Computed properties of ZrPtNiGa (P-6m2)

ZrPtNiGa was derived from ScPtNiGa (P-6m2) by replacing Sc by Zr.

How was it computed?
We optimised the atoms and lattice with plane-wave r2SCAN, keeping the symmetry. For comparison we relaxed it with the hybrid HSE06 and PBEsol.

Computing times, on virtual CPUs of a shared AMD EPYC server
Method | k-points | One run
r2SCAN | 10×10×4 | 60 s on 1 CPU
PBEsol | 10×10×4 | 33 s on 1 CPU
r2SCAN+SOC | 10×10×4 | 72 s on 2 CPUs
HSE06 | 8×8×3 | 51 s on 4 CPUs
One run is the wall time to compute the 8-atom cell from scratch, at fixed geometry with those k-points, plus any analysis of its bands, orbitals and charges, which differs between methods.

The properties listed below are for a state with no moment on Ni. The resistivity is only the part that phonons cause in a perfect, ordered crystal, by the Boltzmann equation with harmonic phonons and no thermal expansion. In tests, half of 74 compounds measured 1.1 to 2 times r2SCAN's value, or 1.2 to 2.1 times PBEsol's, in part from their defects. A quarter measured more, carbides often several times as much, and a few about a third less than was computed. Spin-orbit coupling is left out, and can matter with Pt: in tests with Ta, W, Re, Ir and Pt, leaving it out put the resistivity 4 to 36% low. The mean over directions is the inverse of the mean conductivity, and is near a polycrystal's value. HSE06 tends to make a metal's bands too wide and its moments too large, so a GGA is often nearer to measurement.

Where are the atoms?
The crystal is hexagonal (P-6m2). Its primitive cell in POSCAR format:
ZrPtNiGa
1.0
4.1791 0 0
-2.0896 3.6192 0
0 0 8.4108
Zr Ni Ga Pt
2 2 2 2
Direct
0 0 0
0.3333 0.6667 0.5
0 0 0.341
0 0 0.659
0.6667 0.3333 0.2708
0.6667 0.3333 0.7292
0.3333 0.6667 0.168
0.3333 0.6667 0.832

What does the calculation predict?
Property | r2SCAN | HSE06 | PBEsol
Formation energy (eV/atom) | −0.847 | −0.907 | −0.814
Volume per atom (Å³) | 15.90 | 15.87 | 15.64
Resistivity from phonons at 300 K (mean over directions), in μΩ cm | 28.6 | n/a | 26.2
Bulk modulus (GPa) | n/a | n/a | 180

It has no band gap in r2SCAN. It has none in HSE06 either.

What is known of its stability?
At 0 K, r2SCAN finds no imaginary vibration in a supercell of 256 atoms.